Relaxed structures: HFeO2

The crystal structure of HFeO2 was changed from Pnma to C2/m, Cmcm or Pmn21. The composition was held, and the atoms and the lattice relaxed within each structure's symmetry.

HFeO2 (Pnma), spin-polarized, relaxed in PBEsol (VASP):
{"group": "Pnma", "cell": {"a": 9.486, "b": 2.788, "c": 4.324}, "sites": [["Fe", "4c", 0.1387, 0.75, 0.5459], ["H", "4c", 0.101, 0.25, 0.0706], ["O", "4c", 0.0561, 0.25, 0.2947], ["O", "4c", 0.1956, 0.25, 0.8116]]}

HFeO2 (Cmcm), started as C2/m, spin-polarized, unstable to distortion according to a learned potential, relaxed in PBEsol (VASP):
{"group": "Cmcm", "cell": {"a": 2.997, "b": 11.414, "c": 3.819}, "sites": [["Fe", "4c", 0, 0.3198, 0.75], ["H", "4a", 0, 0, 0], ["O", "4c", 0, 0.065, 0.25], ["O", "4c", 0, 0.3063, 0.25]]}
